Relaxed structures: Yb2InGe2

In Yb2InGe2, one In atom in 6 was replaced by Al, Ag or Cd. All runs used one cell of 30 atoms, in which the atoms and the lattice relaxed.

Yb2InGe2 (P4/mbm), relaxed in r2SCAN:
{"group": "P4/mbm", "cell": {"a": 7.261, "c": 4.29}, "sites": [["Ge", "4h", 0.1218, 0.3782, 0.5], ["In", "2b", 0, 0, 0.5], ["Yb", "4g", 0.1753, 0.6753, 0]]}

Yb2InGe2 (P4/mbm), relaxed in PBEsol:
{"group": "P4/mbm", "cell": {"a": 7.186, "c": 4.237}, "sites": [["Ge", "4h", 0.1232, 0.3768, 0.5], ["In", "2b", 0, 0, 0.5], ["Yb", "4g", 0.1744, 0.6744, 0]]}

Al substituting for In in Yb2InGe2 (P4/mbm), 1 in 6, relaxed in r2SCAN:
{"group": "P4/m", "cell": {"a": 7.202, "c": 12.922}, "sites": [["Al", "1a", 0, 0, 0], ["Ge", "4j", 0.115, 0.3659, 0], ["Ge", "8l", 0.1226, 0.378, 0.3331], ["In", "1c", 0.5, 0.5, 0], ["In", "2g", 0, 0, 0.3314], ["In", "2h", 0.5, 0.5, 0.3333], ["Yb", "4k", 0.1747, 0.6755, 0.5], ["Yb", "8l", 0.1747, 0.6756, 0.1658]]}

Al substituting for In in Yb2InGe2 (P4/mbm), 1 in 6, relaxed in PBEsol:
{"group": "P4/m", "cell": {"a": 7.128, "c": 12.775}, "sites": [["Al", "1a", 0, 0, 0], ["Ge", "4j", 0.1167, 0.3652, 0], ["Ge", "8l", 0.1239, 0.3766, 0.3331], ["In", "1c", 0.5, 0.5, 0], ["In", "2g", 0, 0, 0.3318], ["In", "2h", 0.5, 0.5, 0.3331], ["Yb", "4k", 0.1739, 0.6746, 0.5], ["Yb", "8l", 0.1739, 0.6746, 0.1658]]}

Ag substituting for In in Yb2InGe2 (P4/mbm), 1 in 6, relaxed in r2SCAN:
{"group": "P4/m", "cell": {"a": 7.258, "c": 12.811}, "sites": [["Ag", "1a", 0, 0, 0], ["Ge", "4j", 0.1166, 0.3704, 0], ["Ge", "8l", 0.1216, 0.3789, 0.3337], ["In", "1c", 0.5, 0.5, 0], ["In", "2g", 0, 0, 0.3247], ["In", "2h", 0.5, 0.5, 0.3335], ["Yb", "4k", 0.1739, 0.6778, 0.5], ["Yb", "8l", 0.1763, 0.6737, 0.1656]]}

Ag substituting for In in Yb2InGe2 (P4/mbm), 1 in 6, relaxed in PBEsol:
{"group": "P4/m", "cell": {"a": 7.173, "c": 12.67}, "sites": [["Ag", "1a", 0, 0, 0], ["Ge", "4j", 0.1174, 0.3675, 0], ["Ge", "8l", 0.1231, 0.377, 0.3335], ["In", "1c", 0.5, 0.5, 0], ["In", "2g", 0, 0, 0.3254], ["In", "2h", 0.5, 0.5, 0.3336], ["Yb", "4k", 0.1731, 0.6767, 0.5], ["Yb", "8l", 0.1756, 0.6726, 0.1657]]}

Cd substituting for In in Yb2InGe2 (P4/mbm), 1 in 6, relaxed in r2SCAN:
{"group": "P4/m", "cell": {"a": 7.276, "c": 12.807}, "sites": [["Cd", "1a", 0, 0, 0], ["Ge", "4j", 0.1193, 0.3755, 0], ["Ge", "8l", 0.1215, 0.379, 0.3339], ["In", "1c", 0.5, 0.5, 0], ["In", "2g", 0, 0, 0.3254], ["In", "2h", 0.5, 0.5, 0.3343], ["Yb", "4k", 0.1741, 0.6777, 0.5], ["Yb", "8l", 0.1769, 0.6735, 0.1665]]}

Cd substituting for In in Yb2InGe2 (P4/mbm), 1 in 6, relaxed in PBEsol:
{"group": "P4/m", "cell": {"a": 7.197, "c": 12.654}, "sites": [["Cd", "1a", 0, 0, 0], ["Ge", "4j", 0.1205, 0.3738, 0], ["Ge", "8l", 0.1229, 0.3773, 0.3337], ["In", "1c", 0.5, 0.5, 0], ["In", "2g", 0, 0, 0.326], ["In", "2h", 0.5, 0.5, 0.3343], ["Yb", "4k", 0.1732, 0.6767, 0.5], ["Yb", "8l", 0.1759, 0.6727, 0.1665]]}
